Relaxed structures: RhTe

In RhTe, every Rh atom was replaced by Co or Pd. Each began in the structure of RhTe, and the atoms and the lattice relaxed within its symmetry.

RhTe (P63/mmc), relaxed in PBE (Quantum ESPRESSO):
{"group": "P6_3/mmc", "cell": {"a": 4.086, "c": 5.699}, "sites": [["Rh", "2a", 0, 0, 0], ["Te", "2c", "1/3", "2/3", 0.25]]}

RhTe (P63/mmc), relaxed in r2SCAN (our DFT code):
{"group": "P6_3/mmc", "cell": {"a": 4.028, "c": 5.687}, "sites": [["Rh", "2a", 0, 0, 0], ["Te", "2c", "1/3", "2/3", 0.25]]}

CoTe (P63/mmc), held on the lattice of RhTe, spin-polarized, relaxed in PBEsol (our DFT code):
{"group": "P6_3/mmc", "cell": {"a": 4.011, "c": 5.594}, "sites": [["Co", "2a", 0, 0, 0], ["Te", "2c", "1/3", "2/3", 0.25]]}

CoTe (P63/mmc), held on the lattice of RhTe, spin-polarized, relaxed in PBE (Quantum ESPRESSO) (doubtful):
{"group": "P6_3/mmc", "cell": {"a": 4.086, "c": 5.699}, "sites": [["Co", "2a", 0, 0, 0], ["Te", "2c", "1/3", "2/3", 0.25]]}

CoTe (P63/mmc), held on the lattice of RhTe, spin-polarized, relaxed in r2SCAN (our DFT code) (doubtful):
{"group": "P6_3/mmc", "cell": {"a": 4.028, "c": 5.687}, "sites": [["Co", "2a", 0, 0, 0], ["Te", "2c", "1/3", "2/3", 0.25]]}
